Relaxed structures: Ba2LaNbO6

In Ba2LaNbO6, one Nb atom in 4 was replaced by Mn, Sb or Pb. All runs used one cell of 40 atoms, in which the atoms and the lattice relaxed.

Mn substituting for Nb in Ba2LaNbO6 (C2/m), 1 in 4, spin-polarized, relaxed in r2SCAN:
{"group": "C2/m", "cell": {"a": 12.27, "b": 12.111, "c": 10.465, "beta": 125.1}, "sites": [["Ba", "4i", 0.1176, 0.5, 0.2571], ["Ba", "4i", 0.1296, 0, 0.2513], ["Ba", "8j", 0.1175, 0.2566, 0.7408], ["La", "4f", 0.25, 0.25, 0.5], ["La", "4i", 0.2476, 0, 0.9908], ["Mn", "2d", 0, 0.5, 0.5], ["Nb", "2c", 0, 0, 0.5], ["Nb", "4g", 0, 0.2507, 0], ["O", "4i", 0.125, 0.5, 0.7136], ["O", "4i", 0.1551, 0, 0.7247], ["O", "8j", 0.0892, 0.1157, 0.4539], ["O", "8j", 0.0909, 0.3655, 0.9551], ["O", "8j", 0.0948, 0.1329, 0.9648], ["O", "8j", 0.1015, 0.387, 0.4801], ["O", "8j", 0.149, 0.2527, 0.2268]]}

Mn substituting for Nb in Ba2LaNbO6 (C2/m), 1 in 4, spin-polarized, relaxed in PBEsol:
{"group": "C2/m", "cell": {"a": 12.179, "b": 12.003, "c": 10.363, "beta": 125.07}, "sites": [["Ba", "4i", 0.116, 0.5, 0.2565], ["Ba", "4i", 0.1296, 0, 0.251], ["Ba", "8j", 0.117, 0.2564, 0.7412], ["La", "4f", 0.25, 0.25, 0.5], ["La", "4i", 0.2486, 0, 0.9932], ["Mn", "2d", 0, 0.5, 0.5], ["Nb", "2c", 0, 0, 0.5], ["Nb", "4g", 0, 0.2504, 0], ["O", "4i", 0.1268, 0.5, 0.7154], ["O", "4i", 0.1578, 0, 0.7251], ["O", "8j", 0.0879, 0.1165, 0.4508], ["O", "8j", 0.0892, 0.3657, 0.9517], ["O", "8j", 0.0921, 0.1323, 0.9596], ["O", "8j", 0.1, 0.3876, 0.4786], ["O", "8j", 0.1526, 0.2522, 0.2276]]}

Mn substituting for Nb in Ba2LaNbO6 (C2/m), 1 in 4, spin-polarized, relaxed in r2SCAN+rVV10:
{"group": "C2/m", "cell": {"a": 12.237, "b": 12.065, "c": 10.426, "beta": 125.16}, "sites": [["Ba", "4i", 0.1177, 0.5, 0.2573], ["Ba", "4i", 0.1306, 0, 0.2514], ["Ba", "8j", 0.1177, 0.2562, 0.7412], ["La", "4f", 0.25, 0.25, 0.5], ["La", "4i", 0.2477, 0, 0.9913], ["Mn", "2d", 0, 0.5, 0.5], ["Nb", "2c", 0, 0, 0.5], ["Nb", "4g", 0, 0.2508, 0], ["O", "4i", 0.1252, 0.5, 0.7142], ["O", "4i", 0.156, 0, 0.7248], ["O", "8j", 0.0888, 0.1158, 0.4529], ["O", "8j", 0.0906, 0.3657, 0.9543], ["O", "8j", 0.0943, 0.1328, 0.964], ["O", "8j", 0.1016, 0.3871, 0.4805], ["O", "8j", 0.1498, 0.253, 0.227]]}

Sb substituting for Nb in Ba2LaNbO6 (C2/m), 1 in 4, relaxed in r2SCAN:
{"group": "C2/m", "cell": {"a": 12.334, "b": 12.187, "c": 10.536, "beta": 125.16}, "sites": [["Ba", "4i", 0.1192, 0.5, 0.2463], ["Ba", "4i", 0.1218, 0, 0.249], ["Ba", "8j", 0.121, 0.2497, 0.748], ["La", "4f", 0.25, 0.25, 0.5], ["La", "4i", 0.2496, 0, 0.9995], ["Nb", "2c", 0, 0, 0.5], ["Nb", "4g", 0, 0.2501, 0], ["O", "4i", 0.1445, 0.5, 0.7276], ["O", "4i", 0.1502, 0, 0.7262], ["O", "8j", 0.0917, 0.1156, 0.4589], ["O", "8j", 0.0925, 0.1342, 0.9605], ["O", "8j", 0.0937, 0.3654, 0.9617], ["O", "8j", 0.0967, 0.3843, 0.4668], ["O", "8j", 0.1485, 0.2513, 0.2265], ["Sb", "2d", 0, 0.5, 0.5]]}

Sb substituting for Nb in Ba2LaNbO6 (C2/m), 1 in 4, relaxed in PBEsol:
{"group": "C2/m", "cell": {"a": 12.26, "b": 12.089, "c": 10.443, "beta": 125.06}, "sites": [["Ba", "4i", 0.1181, 0.5, 0.2451], ["Ba", "4i", 0.1204, 0, 0.2489], ["Ba", "8j", 0.1202, 0.2494, 0.748], ["La", "4f", 0.25, 0.25, 0.5], ["La", "4i", 0.2494, 0, 0.9993], ["Nb", "2c", 0, 0, 0.5], ["Nb", "4g", 0, 0.25, 0], ["O", "4i", 0.1483, 0.5, 0.7291], ["O", "4i", 0.153, 0, 0.7264], ["O", "8j", 0.0899, 0.1161, 0.4551], ["O", "8j", 0.0904, 0.1337, 0.9562], ["O", "8j", 0.0922, 0.366, 0.9584], ["O", "8j", 0.0954, 0.3832, 0.4628], ["O", "8j", 0.1514, 0.2515, 0.2266], ["Sb", "2d", 0, 0.5, 0.5]]}

Sb substituting for Nb in Ba2LaNbO6 (C2/m), 1 in 4, relaxed in r2SCAN+rVV10:
{"group": "C2/m", "cell": {"a": 12.305, "b": 12.137, "c": 10.498, "beta": 125.19}, "sites": [["Ba", "4i", 0.1192, 0.5, 0.2465], ["Ba", "4i", 0.1221, 0, 0.249], ["Ba", "8j", 0.1211, 0.2498, 0.748], ["La", "4f", 0.25, 0.25, 0.5], ["La", "4i", 0.2494, 0, 0.9992], ["Nb", "2c", 0, 0, 0.5], ["Nb", "4g", 0, 0.2501, 0], ["O", "4i", 0.1449, 0.5, 0.7279], ["O", "4i", 0.1511, 0, 0.7263], ["O", "8j", 0.0913, 0.1158, 0.4579], ["O", "8j", 0.0921, 0.134, 0.9597], ["O", "8j", 0.0934, 0.3656, 0.961], ["O", "8j", 0.0966, 0.3841, 0.4665], ["O", "8j", 0.1493, 0.2514, 0.2267], ["Sb", "2d", 0, 0.5, 0.5]]}

Pb substituting for Nb in Ba2LaNbO6 (C2/m), 1 in 4, spin-polarized, relaxed in r2SCAN:
{"group": "C2/m", "cell": {"a": 12.401, "b": 12.241, "c": 10.59, "beta": 125.15}, "sites": [["Ba", "4i", 0.1184, 0.5, 0.2417], ["Ba", "4i", 0.1188, 0, 0.2485], ["Ba", "8j", 0.1217, 0.2483, 0.7504], ["La", "4f", 0.25, 0.25, 0.5], ["La", "4i", 0.2483, 0, 0.9977], ["Nb", "2c", 0, 0, 0.5], ["Nb", "4g", 0, 0.2492, 0], ["O", "4i", 0.1497, 0, 0.726], ["O", "4i", 0.1585, 0.5, 0.741], ["O", "8j", 0.0907, 0.1347, 0.9568], ["O", "8j", 0.0911, 0.1151, 0.4591], ["O", "8j", 0.0942, 0.3654, 0.9637], ["O", "8j", 0.0979, 0.378, 0.4553], ["O", "8j", 0.1491, 0.2491, 0.225], ["Pb", "2d", 0, 0.5, 0.5]]}

Pb substituting for Nb in Ba2LaNbO6 (C2/m), 1 in 4, spin-polarized, relaxed in PBEsol:
{"group": "C2/m", "cell": {"a": 12.32, "b": 12.142, "c": 10.497, "beta": 125.03}, "sites": [["Ba", "4i", 0.1172, 0.5, 0.241], ["Ba", "4i", 0.118, 0, 0.2488], ["Ba", "8j", 0.1204, 0.2484, 0.75], ["La", "4f", 0.25, 0.25, 0.5], ["La", "4i", 0.2482, 0, 0.9976], ["Nb", "2c", 0, 0, 0.5], ["Nb", "4g", 0, 0.2491, 0], ["O", "4i", 0.1522, 0, 0.726], ["O", "4i", 0.1624, 0.5, 0.7427], ["O", "8j", 0.0888, 0.1343, 0.9528], ["O", "8j", 0.0894, 0.1157, 0.4555], ["O", "8j", 0.0927, 0.3659, 0.9606], ["O", "8j", 0.0962, 0.3771, 0.4505], ["O", "8j", 0.1517, 0.2489, 0.2251], ["Pb", "2d", 0, 0.5, 0.5]]}

Pb substituting for Nb in Ba2LaNbO6 (C2/m), 1 in 4, spin-polarized, relaxed in r2SCAN+rVV10:
{"group": "C2/m", "cell": {"a": 12.369, "b": 12.19, "c": 10.552, "beta": 125.19}, "sites": [["Ba", "4i", 0.1187, 0.5, 0.242], ["Ba", "4i", 0.1189, 0, 0.2486], ["Ba", "8j", 0.1219, 0.2485, 0.7504], ["La", "4f", 0.25, 0.25, 0.5], ["La", "4i", 0.2483, 0, 0.9976], ["Nb", "2c", 0, 0, 0.5], ["Nb", "4g", 0, 0.2493, 0], ["O", "4i", 0.1502, 0, 0.7262], ["O", "4i", 0.1591, 0.5, 0.7409], ["O", "8j", 0.0906, 0.1346, 0.9564], ["O", "8j", 0.091, 0.1154, 0.4587], ["O", "8j", 0.0939, 0.3656, 0.963], ["O", "8j", 0.0975, 0.378, 0.4547], ["O", "8j", 0.1497, 0.2492, 0.2253], ["Pb", "2d", 0, 0.5, 0.5]]}
